Computed properties of Nb6PdAu (Pm-3)

This crystal was built from Nb3Au (Pm-3n) by replacing 50% of the Au by Pd in an ordered pattern.

The geometry is from r2SCAN (VASP, 450 eV cutoff) under symmetry constraints. Values from PBEsol (Quantum ESPRESSO) follow a separate relaxation.

Computing times, on virtual CPUs of a shared Intel Xeon server
Method | k-points | One run
r2SCAN (VASP) | 8×8×8 | not given
PBEsol (Quantum ESPRESSO) | 8×8×8 | 1.8 min on 4 CPUs
SCAN (VASP) | 8×8×8 | not given
HSE06 (VASP) | 6×6×6 | not given
HSE03 (VASP) | 6×6×6 | not given
PBEsol+DMFT (w2dynamics) | 8×8×8 | not given
One run is the wall time to compute the 8-atom cell from scratch, at fixed geometry with those k-points, plus any analysis of its bands, orbitals and charges, which differs between methods. HSE06 (VASP) takes its exact exchange from every second k-point along each axis. HSE03 (VASP) takes its exact exchange from every second k-point along each axis. DMFT's k-points and times are for primitive cells, which can have fewer atoms, and one run covers its bands and all the iterations of its loop.

The thermal expansion is from quasi-harmonic theory to first order, for the perfect crystal. Against 74 measured crystals, r2SCAN's mean coefficient was typically 10% off, and one time in ten 30% or more. PBEsol's was no worse, at 9% and 21%. The phonons were computed in supercells, with k-meshes of their own and a smearing of 0.3 eV. The learned potential's expansion is only a rough guide: typically 10% off PBEsol's, and at times a third or more. A metal's electrons add a small part, which the learned potential leaves out. The heat capacity is that of harmonic phonons and any free electrons at the static lattice, with the work of expansion. Against 65 measured crystals, the heat capacity in r2SCAN or PBEsol was typically 1.5% off, and one time in ten 5% or more.

{"space_group": "Pm-3 (No. 200)", "abc_angstrom": [5.193, 5.193, 5.193], "angles": [90, 90, 90], "sites": [["Nb", "6f", 0, 0.5, 0.247], ["Pd", "1a", 0, 0, 0], ["Au", "1b", 0.5, 0.5, 0.5]]}

At 0 K, r2SCAN finds no imaginary vibration at the zone centre.

Property | Method and value
Formation energy (eV/atom) | r2SCAN gives −0.153, PBEsol gives −0.153
Volume per atom (Å³) | r2SCAN gives 17.51, PBEsol gives 17.09
Mean linear thermal expansion coefficient at 300 K (10⁻⁶/K) | r2SCAN gives 7.15, PBEsol gives 7.06
Heat capacity at constant pressure at 300 K (J/(K·mol of atoms)) | r2SCAN gives 25.0, PBEsol gives 25.0

It has no band gap in r2SCAN, and the states at the Fermi level are mainly Nb d. It has none in HSE06 or HSE03 either. Dynamical mean-field theory (PBEsol+DMFT in w2dynamics; U = 3 eV and J = 0.48 eV on Nb d; U = 5.1 eV and J = 0.7 eV on Pd d) describes the paramagnet at 600 K. Such results depend on U and J. The paramagnet is a Fermi liquid. It has a mass enhancement of 1.2 and no large unscreened d moment.